Relaxed structures: MgSc

One point defect at a time was put into MgSc: Mg vacancy; Mg interstitial. The perfect cell has 32 atoms. Its lattice was held, and the atoms relaxed.

MgSc (R-3m), relaxed in PBEsol (Quantum ESPRESSO):
{"group": "R-3m", "cell": {"a": 3.223, "c": 15.515}, "sites": [["Mg", "3a", 0, 0, 0], ["Sc", "3b", 0, 0, 0.5]]}

A neutral Mg vacancy in MgSc (R-3m), 32-atom cell, relaxed in PBEsol (Quantum ESPRESSO):
{"group": "R-3m", "cell": {"a": 12.894, "c": 15.515}, "sites": [["Mg", "9e", 0, 0.5, 0], ["Mg", "18f", 0, 0.2483, 0], ["Mg", "18h", 0.0833, 0.1667, 0.6671], ["Sc", "3b", 0, 0, 0.5], ["Sc", "9d", 0, 0.5, 0.5], ["Sc", "18g", 0, 0.2515, 0.5], ["Sc", "18h", 0.0834, 0.1667, 0.1654]]}

A neutral Mg interstitial in MgSc (R-3m), 32-atom cell, relaxed in PBEsol (Quantum ESPRESSO):
{"group": "R3m", "cell": {"a": 12.894, "c": 15.515}, "sites": [["Mg", "3a", 0, 0, 0.2981], ["Mg", "3a", 0, 0, 0.9913], ["Mg", "9b", 0.0158, 0.5079, 0.9997], ["Mg", "9b", 0.0804, 0.1607, 0.6636], ["Mg", "9b", 0.2199, 0.4397, 0.0074], ["Mg", "18c", 0.0935, 0.4124, 0.6646], ["Sc", "3a", 0, 0, 0.4927], ["Sc", "9b", 0.0072, 0.5036, 0.4981], ["Sc", "9b", 0.0861, 0.1723, 0.1555], ["Sc", "9b", 0.1678, 0.0839, 0.8267], ["Sc", "18c", 0.0007, 0.2514, 0.5046]]}
